YLu2AlLa12O4 (Pmm2)

This crystal was built from GdLa3O (Pm-3m) by replacing Gd by Lu, then making a 2 + 2 superlattice of Lu and Y (110) planes (on the ordered crystal's own axes), then replacing 50% of the Y by Al in an ordered pattern.

How was it computed?
The geometry is from r2SCAN (our DFT code, 500 eV cutoff) under symmetry constraints. Single-point runs followed with the hybrid HSE06 (our DFT code). Values from PBEsol (our DFT code) follow a separate relaxation.

Computing times, on virtual CPUs of a shared AMD EPYC server
Method | k-points | One run
r2SCAN (our DFT code) | 7×5×3 | 5.2 min on 2 CPUs
r2SCAN (GPAW) | 7×5×3 | not given
PBEsol (our DFT code) | 7×5×3 | 2.7 min on 2 CPUs
r2SCAN+D3(BJ) (our DFT code) | 7×5×3 | 2.7 min on 2 CPUs
HSE06 (our DFT code) | 7×5×3 | 1.7 min on 16 CPUs
HSE12s (our DFT code) | 7×5×3 | 1.9 min on 16 CPUs
One run is the wall time to compute the 20-atom cell from scratch, at fixed geometry with those k-points, plus any analysis of its bands, orbitals and charges, which differs between methods.

HSE06 tends to make a metal's bands too wide and its moments too large, so a GGA is often nearer to measurement. The density of states is a broadened average over interpolated bands, and can be 20% or more from the value at the Fermi level itself.

What does the calculation predict?
Property | r2SCAN | HSE06 | PBEsol
Formation energy (eV/atom) | −1.272 | n/a | −1.211
Volume per atom (Å³) | 27.20 | n/a | 25.78
Density of states within 0.4 eV of E_F (states/eV per atom) | 0.90 | 0.73 | 0.94

It has no band gap in r2SCAN. It has none in HSE06 or HSE12s either.

What is known of its stability?
At 0 K, the machine-learned potential MACE-MPA-0 finds a vibration that is very soft or unstable. Its r2SCAN energy of mixing from YLuLa6O2 and LuAlLa6O2 in the Pmma structure is +10 meV/atom.

Where are the atoms?
The crystal is orthorhombic (Pmm2). Its primitive cell in extended XYZ format, in Å:
20
Lattice="5.1224 0 0 0 7.2826 0 0 0 14.5843" pbc="T T T"
O 2.561 3.641 14.573
O 2.561 3.641 7.307
O 2.561 0 3.575
O 2.561 0 11.004
La 2.561 1.776 1.755
La 2.561 1.817 9.126
La 2.561 5.473 5.479
La 2.561 5.497 12.81
La 2.561 5.506 1.755
La 2.561 5.465 9.126
La 2.561 1.809 5.479
La 2.561 1.786 12.81
La 0 3.641 14.563
La 0 3.641 7.308
La 0 0 3.574
La 0 0 11.009
Al 0 0 14.578
Lu 0 0 7.291
Lu 0 3.641 10.935
Y 0 3.641 3.662